Computed properties of TaCoRu (Imma)

This crystal was built from TaCo2 (Fd-3m) by replacing 50% of the Co by Ru in an ordered pattern.

VASP relaxed the cell in PBEsol, with PBE PAW potentials (Co, Ru_pv, Ta_pv), a 450 eV cutoff, Gaussian smearing of 0.1 eV. A copy was also relaxed with the machine-learned potential PET-OMat-S.

Computing times, on virtual CPUs of a shared Intel Xeon server
Method | k-points | One run
PBEsol (VASP) | 9×9×9 | not given
OFR2 (VASP) | 9×9×9 | not given
r2SCAN (GPAW) | 9×9×9 | 4.6 min on 8 CPUs
PET-OMat-S | n/a | under 1 s on 1 CPU
One run is the wall time to compute the 6-atom cell from scratch, at fixed geometry with those k-points, plus any analysis of its bands, orbitals and charges, which differs between methods.

A machine-learned potential finds that this structure, once disturbed, distorts and gains at least 25 meV per atom. The properties listed below are for a state with no moment on Co. The density of states is a broadened average over interpolated bands, and can be 20% or more from the value at the Fermi level itself. A review of the runs doubts the formation energy from r2SCAN (GPAW), as a missing or small moment may come from starting with too little spin, or none.

Formation energy (eV/atom): PBEsol gives −0.161, PET-OMat-S gives −0.150
Volume per atom (Å³): PBEsol gives 13.67, PET-OMat-S gives 14.12
Bulk modulus (GPa): PET-OMat-S gives 247
Density of states within 0.4 eV of E_F (states/eV per atom): PBEsol gives 1.30

It has no band gap in PBEsol, and the states at the Fermi level are mainly Co d and Ru d.

At 0 K, PET-OMat-S finds it unstable, with imaginary vibration at the zone centre (down to 85i cm⁻¹).

The crystal is orthorhombic (Imma). Its primitive cell in fractional coordinates:
a, b, c = 4.875, 4.983, 4.875 Å; α, β, γ = 59.27°, 58.74°, 59.27°
Ru 0.125 0.125 0.125
Ru 0.125 0.625 0.125
Co 0.625 0.125 0.125
Co 0.125 0.125 0.625
Ta 0.7453 0.7547 0.7453
Ta 0.5047 0.4953 0.5047